Crystal record: Li3GdBr6 (C2/c)

The starting structure is that of Li3ErBr6 (C2/c), with Er replaced by Gd.

Method
VASP relaxed the atoms and the lattice in PBE+U, with PBE PAW potentials (Li_sv, Br, Gd), a 520 eV cutoff, Gaussian smearing of 0.05 eV, U = 6 eV on Gd f and 4×4×2 k-points along the computed cell's own vectors. The spins are collinear and spin–orbit coupling is left out, so no moment has an orbital part. An atom's moment is the part within a sphere round it, so the atoms' moments needn't add up to the cell's. In a test, a search of spin orders like the one below ended with antiparallel spins for three in four known antiferromagnets, and with parallel ones for seven in eight ferromagnets.

Computing times, on virtual CPUs of a shared server
Method | k-points | Work | Runs | Total CPU time
PBE+U (VASP) | 4×4×2 | 1 cell of 20 atoms, relaxed | 3 | 4.9 h
A total includes any relaxation, mostly from another method's geometry, and further runs for band edges, spin states, other properties or references, whose cells and meshes can differ.

The PBE+U formation energy is against the pure elements, each relaxed by the same method. It includes the fitted corrections of Wang et al. (2021) that the Materials Project uses: −0.534 eV for each Br. In a test on known compounds, such values lay typically 0.05 eV per atom from measured enthalpies, and over 0.18 in one case of ten. It doesn't show whether the crystal is stable against other compounds.

Results
Net spin moment of the 20-atom cell: PBE+U gives 14.00 μB
Formation energy: PBE+U gives −1.997 eV/atom
Volume: PBE+U gives 27.78 Å³ per atom

In PBE+U the state given has parallel spins, and a gap at the computed k-points. Its spins started with sizes of 7 μB on Gd. The crystal was first relaxed from a start with parallel spins, and one other pattern of signs was then tried at that geometry. The first state is the one given. The other had antiparallel spins that cancel, and lay within 1 meV per atom of Gd of it, above or below. So small a difference leaves the true order open. The relaxation kept the symmetry of the atoms and their starting spins. Any distortions of under 0.02 Å were then averaged out.

Structure
The crystal is monoclinic, C2/c (No. 15), with a = 7.013 Å, b = 12.061 Å, c = 13.339 Å, β = 100.0°. These and the sites are of the conventional cell, and the computed one has 20 atoms.

Element | Site | Position | Spin moment in PBE+U (μB)
Li | 8f | 0.2702, 0.0769, 0.0009 | 0.00
Li | 4e | 0, 0.4113, 1/4 | 0.00
Br | 8f | 0.1264, 0.2604, 0.1197 | −0.01
Br | 8f | 0.1396, 0.0759, 0.6206 | −0.01
Br | 8f | 0.1215, 0.5806, 0.1217 | −0.01
Gd | 4d | 1/4, 3/4, 0 | 6.86